Relaxed structures: ZrSi3C2Ge2

In ZrSi3C2Ge2, every Zr atom was replaced by Hf, Ta or Pb. Each began in the structure of ZrSi3C2Ge2, and the atoms and the lattice relaxed within its symmetry.

ZrSi3C2Ge2 (P3m1), unstable to distortion according to a learned potential, relaxed in rev-vdW-DF2 (VASP):
{"group": "P3m1", "cell": {"a": 3.17, "c": 14.337}, "sites": [["C", "1b", "1/3", "2/3", 0.222], ["C", "1c", "2/3", "1/3", 0.756], ["Ge", "1a", 0, 0, 0.0051], ["Ge", "1a", 0, 0, 0.5451], ["Si", "1a", 0, 0, 0.2326], ["Si", "1a", 0, 0, 0.7133], ["Si", "1c", "2/3", "1/3", 0.8888], ["Zr", "1b", "1/3", "2/3", 0.3892]]}

ZrSi3C2Ge2 (P3m1), unstable to distortion according to a learned potential, relaxed in LDA (GPAW):
{"group": "P3m1", "cell": {"a": 3.13, "c": 14.054}, "sites": [["C", "1b", "1/3", "2/3", 0.2199], ["C", "1c", "2/3", "1/3", 0.7566], ["Ge", "1a", 0, 0, 0.0108], ["Ge", "1a", 0, 0, 0.5434], ["Si", "1a", 0, 0, 0.23], ["Si", "1a", 0, 0, 0.7133], ["Si", "1c", "2/3", "1/3", 0.8907], ["Zr", "1b", "1/3", "2/3", 0.3873]]}

HfSi3C2Ge2 (P3m1), unstable to distortion according to a learned potential, relaxed in LDA (GPAW):
{"group": "P3m1", "cell": {"a": 3.128, "c": 13.987}, "sites": [["C", "1b", "1/3", "2/3", 0.221], ["C", "1c", "2/3", "1/3", 0.7559], ["Ge", "1a", 0, 0, 0.0107], ["Ge", "1a", 0, 0, 0.5419], ["Hf", "1b", "1/3", "2/3", 0.3874], ["Si", "1a", 0, 0, 0.2318], ["Si", "1a", 0, 0, 0.7125], ["Si", "1c", "2/3", "1/3", 0.8908]]}

TaSi3C2Ge2 (P3m1), unstable to distortion according to a learned potential, relaxed in rev-vdW-DF2 (VASP):
{"group": "P3m1", "cell": {"a": 3.135, "c": 14.045}, "sites": [["C", "1b", "1/3", "2/3", 0.2261], ["C", "1c", "2/3", "1/3", 0.7523], ["Ge", "1a", 0, 0, 0.0069], ["Ge", "1a", 0, 0, 0.5379], ["Si", "1a", 0, 0, 0.2418], ["Si", "1a", 0, 0, 0.7084], ["Si", "1c", "2/3", "1/3", 0.8878], ["Ta", "1b", "1/3", "2/3", 0.3908]]}

TaSi3C2Ge2 (P3m1), unstable to distortion according to a learned potential, relaxed in LDA (GPAW):
{"group": "P3m1", "cell": {"a": 3.099, "c": 13.782}, "sites": [["C", "1b", "1/3", "2/3", 0.2237], ["C", "1c", "2/3", "1/3", 0.753], ["Ge", "1a", 0, 0, 0.012], ["Ge", "1a", 0, 0, 0.5363], ["Si", "1a", 0, 0, 0.2399], ["Si", "1a", 0, 0, 0.7085], ["Si", "1c", "2/3", "1/3", 0.8897], ["Ta", "1b", "1/3", "2/3", 0.389]]}

PbSi3C2Ge2 (P3m1), unstable to distortion according to a learned potential, relaxed in rev-vdW-DF2 (VASP):
{"group": "P3m1", "cell": {"a": 3.199, "c": 15.025}, "sites": [["C", "1b", "1/3", "2/3", 0.1996], ["C", "1c", "2/3", "1/3", 0.7793], ["Ge", "1a", 0, 0, 0.0035], ["Ge", "1a", 0, 0, 0.572], ["Pb", "1b", "1/3", "2/3", 0.3785], ["Si", "1a", 0, 0, 0.1784], ["Si", "1a", 0, 0, 0.7364], ["Si", "1c", "2/3", "1/3", 0.9042]]}

PbSi3C2Ge2 (P3m1), unstable to distortion according to a learned potential, relaxed in LDA (GPAW):
{"group": "P3m1", "cell": {"a": 3.155, "c": 14.787}, "sites": [["C", "1b", "1/3", "2/3", 0.2018], ["C", "1c", "2/3", "1/3", 0.7774], ["Ge", "1a", 0, 0, 0.0051], ["Ge", "1a", 0, 0, 0.569], ["Pb", "1b", "1/3", "2/3", 0.3808], ["Si", "1a", 0, 0, 0.1806], ["Si", "1a", 0, 0, 0.7343], ["Si", "1c", "2/3", "1/3", 0.9031]]}
